Relaxed structures: ScFeSi

In ScFeSi, every Sc atom was replaced by Y or Lu. Each began in the structure of ScFeSi, and the atoms and the lattice relaxed within its symmetry.

ScFeSi (Pnma), relaxed in r2SCAN:
{"group": "Pnma", "cell": {"a": 6.53, "b": 4.032, "c": 6.596}, "sites": [["Fe", "4c", 0.1513, 0.75, 0.5618], ["Sc", "4c", 0.0146, 0.25, 0.8078], ["Si", "4c", 0.1999, 0.25, 0.3923]]}

ScFeSi (Pnma), relaxed in PBEsol:
{"group": "Pnma", "cell": {"a": 6.476, "b": 4.026, "c": 6.541}, "sites": [["Fe", "4c", 0.1525, 0.75, 0.5614], ["Sc", "4c", 0.015, 0.25, 0.8093], ["Si", "4c", 0.2, 0.25, 0.3912]]}

ScFeSi (Pnma), relaxed in HSE06:
{"group": "Pnma", "cell": {"a": 6.527, "b": 4.007, "c": 6.606}, "sites": [["Fe", "4c", 0.1496, 0.75, 0.5606], ["Sc", "4c", 0.0154, 0.25, 0.8038], ["Si", "4c", 0.2002, 0.25, 0.3921]]}

YFeSi (Pnma), relaxed in r2SCAN:
{"group": "Pnma", "cell": {"a": 6.913, "b": 4.213, "c": 6.785}, "sites": [["Fe", "4c", 0.1472, 0.75, 0.5657], ["Si", "4c", 0.1907, 0.25, 0.3949], ["Y", "4c", 0.02, 0.25, 0.8107]]}

YFeSi (Pnma), relaxed in PBEsol:
{"group": "Pnma", "cell": {"a": 6.855, "b": 4.199, "c": 6.688}, "sites": [["Fe", "4c", 0.1485, 0.75, 0.566], ["Si", "4c", 0.1905, 0.25, 0.3926], ["Y", "4c", 0.0212, 0.25, 0.8127]]}

YFeSi (Pnma), relaxed in HSE06:
{"group": "Pnma", "cell": {"a": 6.922, "b": 4.202, "c": 6.741}, "sites": [["Fe", "4c", 0.1438, 0.75, 0.5648], ["Si", "4c", 0.1908, 0.25, 0.3946], ["Y", "4c", 0.0214, 0.25, 0.8085]]}

LuFeSi (Pnma), relaxed in HSE06:
{"group": "Pnma", "cell": {"a": 6.755, "b": 4.095, "c": 6.816}, "sites": [["Fe", "4c", 0.1478, 0.75, 0.562], ["Lu", "4c", 0.0156, 0.25, 0.8055], ["Si", "4c", 0.1951, 0.25, 0.3964]]}

LuFeSi (Pnma), held on the lattice of ScFeSi, relaxed in r2SCAN:
{"group": "Pnma", "cell": {"a": 6.53, "b": 4.032, "c": 6.596}, "sites": [["Fe", "4c", 0.1531, 0.75, 0.5645], ["Lu", "4c", 0.0139, 0.25, 0.812], ["Si", "4c", 0.1958, 0.25, 0.3937]]}

LuFeSi (Pnma), held on the lattice of ScFeSi, relaxed in PBEsol:
{"group": "Pnma", "cell": {"a": 6.476, "b": 4.026, "c": 6.541}, "sites": [["Fe", "4c", 0.1543, 0.75, 0.5643], ["Lu", "4c", 0.0144, 0.25, 0.813], ["Si", "4c", 0.1958, 0.25, 0.3925]]}

LuFeSi (Pnma), held on the lattice of ScFeSi, relaxed in HSE06:
{"group": "Pnma", "cell": {"a": 6.527, "b": 4.007, "c": 6.606}, "sites": [["Fe", "4c", 0.1508, 0.75, 0.5643], ["Lu", "4c", 0.0155, 0.25, 0.8105], ["Si", "4c", 0.1947, 0.25, 0.395]]}
